Si8Ge3C5 (I-4m2)

This crystal was built from SiC (F-43m) by replacing 37.5% of the C by Ge in an ordered pattern.

How was it computed?
PBEsol: plane-wave DFT (Quantum ESPRESSO), gave the structure
MACE-MPA-0: machine-learned potential, relaxed for itself

Computing times, on virtual CPUs of a shared server
Method | k-points | One run
PBEsol (Quantum ESPRESSO) | 7×7×7 | 2.1 min on 8 CPUs
MACE-MPA-0 | n/a | under 1 s on 1 CPU
One run is the wall time to compute the 16-atom cell from scratch, at fixed geometry with those k-points, plus any analysis of its bands, orbitals and charges, which differs between methods.

The density of states is a broadened average over interpolated bands, and can be 20% or more from the value at the Fermi level itself. The formation energy's elemental references include diamond-cubic C.

Where are the atoms?
The crystal is tetragonal (I-4m2). Its primitive cell in extended XYZ format, in Å:
16
Lattice="0 4.9312 4.7115 4.7115 0 4.7115 4.7115 4.9312 0" pbc="T T T"
Ge 0 0 0
Ge 2.356 0.057 2.356
Ge 2.356 4.875 2.356
C 7.067 7.397 9.416
C 4.719 7.397 7.067
C 9.416 7.397 7.067
C 7.067 7.397 4.719
C 4.712 4.931 4.712
Si 3.673 3.575 3.673
Si 5.75 6.287 3.673
Si 5.75 3.575 5.75
Si 8.232 6.461 5.903
Si 3.673 6.287 5.75
Si 5.903 8.333 5.903
Si 5.903 6.461 8.232
Si 8.232 8.333 8.232

What does the calculation predict?
Formation energy (eV/atom): PBEsol gives 0.264, MACE-MPA-0 gives 0.224
Volume per atom (Å³): PBEsol gives 13.68, MACE-MPA-0 gives 13.93
Bulk modulus (GPa): MACE-MPA-0 gives 133
Density of states within 0.4 eV of E_F (states/eV per atom): PBEsol gives 0.17

It has no band gap in PBEsol, and the states at the Fermi level are mainly Si p and Ge p. The tight-binding model GFN1-xTB has no result, as it failed a test of convergence.

What is known of its stability?
At 0 K, MACE-MPA-0 finds no imaginary vibration at the zone centre. In PBEsol it is unstable against its elements.